Relaxed structures: CsSnBr3

In CsSnBr3, every Sn atom was replaced by Ca, Ge or Pb. Each began in the structure of CsSnBr3, and the atoms and the lattice relaxed within its symmetry.

CsSnBr3 (Pm-3m), unstable to distortion according to a learned potential, relaxed in LDA (GPAW):
{"group": "Pm-3m", "cell": {"a": 5.672}, "sites": [["Br", "3c", 0, 0.5, 0.5], ["Cs", "1a", 0, 0, 0], ["Sn", "1b", 0.5, 0.5, 0.5]]}

CsCaBr3 (Pm-3m), relaxed in LDA (GPAW):
{"group": "Pm-3m", "cell": {"a": 5.537}, "sites": [["Br", "3c", 0, 0.5, 0.5], ["Ca", "1b", 0.5, 0.5, 0.5], ["Cs", "1a", 0, 0, 0]]}

CsGeBr3 (Pm-3m), unstable to distortion according to a learned potential, relaxed in r2SCAN (VASP):
{"group": "Pm-3m", "cell": {"a": 5.556}, "sites": [["Br", "3c", 0, 0.5, 0.5], ["Cs", "1a", 0, 0, 0], ["Ge", "1b", 0.5, 0.5, 0.5]]}

CsGeBr3 (Pm-3m), unstable to distortion according to a learned potential, relaxed in PBEsol (ABINIT):
{"group": "Pm-3m", "cell": {"a": 5.496}, "sites": [["Br", "3c", 0, 0.5, 0.5], ["Cs", "1a", 0, 0, 0], ["Ge", "1b", 0.5, 0.5, 0.5]]}

CsGeBr3 (Pm-3m), unstable to distortion according to a learned potential, relaxed in LDA (GPAW):
{"group": "Pm-3m", "cell": {"a": 5.403}, "sites": [["Br", "3c", 0, 0.5, 0.5], ["Cs", "1a", 0, 0, 0], ["Ge", "1b", 0.5, 0.5, 0.5]]}

CsPbBr3 (Pm-3m), unstable to distortion according to a learned potential, relaxed in PBEsol (ABINIT):
{"group": "Pm-3m", "cell": {"a": 5.887}, "sites": [["Br", "3c", 0, 0.5, 0.5], ["Cs", "1a", 0, 0, 0], ["Pb", "1b", 0.5, 0.5, 0.5]]}

CsGeBr3 (Pm-3m), held on the lattice of CsSnBr3, relaxed in r2SCAN (VASP):
{"group": "Pm-3m", "cell": {"a": 5.843}, "sites": [["Br", "3c", 0, 0.5, 0.5], ["Cs", "1a", 0, 0, 0], ["Ge", "1b", 0.5, 0.5, 0.5]]}

CsGeBr3 (Pm-3m), held on the lattice of CsSnBr3, relaxed in PBEsol (ABINIT):
{"group": "Pm-3m", "cell": {"a": 5.785}, "sites": [["Br", "3c", 0, 0.5, 0.5], ["Cs", "1a", 0, 0, 0], ["Ge", "1b", 0.5, 0.5, 0.5]]}

CsGeBr3 (Pm-3m), held on the lattice of CsSnBr3, relaxed in LDA (GPAW):
{"group": "Pm-3m", "cell": {"a": 5.672}, "sites": [["Br", "3c", 0, 0.5, 0.5], ["Cs", "1a", 0, 0, 0], ["Ge", "1b", 0.5, 0.5, 0.5]]}
